Relaxed structures: In3PAs2

One point defect at a time was put into In3PAs2: P vacancy; As vacancy (site 2 of 2); In vacancy (next to 3 As and 1 P). The perfect cell has 24 atoms. Its lattice was held, and the atoms relaxed.

A neutral P vacancy in In3PAs2 (P3m1), 24-atom cell, spin-polarized, relaxed in PBEsol (GPAW):
{"group": "P3m1", "cell": {"a": 8.496, "c": 10.413}, "sites": [["As", "1b", "1/3", "2/3", 0.0079], ["As", "1c", "2/3", "1/3", 0.3304], ["As", "3d", 0.1557, 0.3115, 0.3443], ["As", "3d", 0.3284, 0.1642, 0.9871], ["In", "1a", 0, 0, 0.4907], ["In", "1b", "1/3", "2/3", 0.7503], ["In", "1c", "2/3", "1/3", 0.0735], ["In", "3d", 0.0062, 0.5031, 0.4138], ["In", "3d", 0.1632, 0.3264, 0.0889], ["In", "3d", 0.3335, 0.1667, 0.7312], ["P", "3d", 0.0045, 0.5023, 0.6613]]}

A neutral As vacancy (site 2 of 2) in In3PAs2 (P3m1), 24-atom cell, spin-polarized, relaxed in PBEsol (GPAW):
{"group": "P3m1", "cell": {"a": 8.496, "c": 10.413}, "sites": [["As", "1c", "2/3", "1/3", 0.9914], ["As", "3d", 0.0046, 0.5023, 0.3296], ["As", "3d", 0.1556, 0.3111, 0.0053], ["In", "1a", 0, 0, 0.152], ["In", "1b", "1/3", "2/3", 0.4295], ["In", "1c", "2/3", "1/3", 0.7341], ["In", "3d", 0.0067, 0.5033, 0.074], ["In", "3d", 0.1634, 0.3269, 0.7492], ["In", "3d", 0.3258, 0.1629, 0.4101], ["P", "1b", "1/3", "2/3", 0.6779], ["P", "3d", 0.3284, 0.1642, 0.6582]]}

A neutral In vacancy (next to 3 As and 1 P) in In3PAs2 (P3m1), 24-atom cell, relaxed in PBEsol (GPAW):
{"group": "P3m1", "cell": {"a": 8.496, "c": 10.413}, "sites": [["As", "1b", "1/3", "2/3", 0.0045], ["As", "1c", "2/3", "1/3", 0.3352], ["As", "3d", 0.1456, 0.2911, 0.349], ["As", "3d", 0.3284, 0.1642, 0.9938], ["In", "1b", "1/3", "2/3", 0.7463], ["In", "1c", "2/3", "1/3", 0.0796], ["In", "3d", 0.0103, 0.5051, 0.4171], ["In", "3d", 0.1651, 0.3302, 0.0962], ["In", "3d", 0.3224, 0.1612, 0.7354], ["P", "1a", 0, 0, 0.6396], ["P", "3d", 0.5001, 0.0002, 0.6657]]}
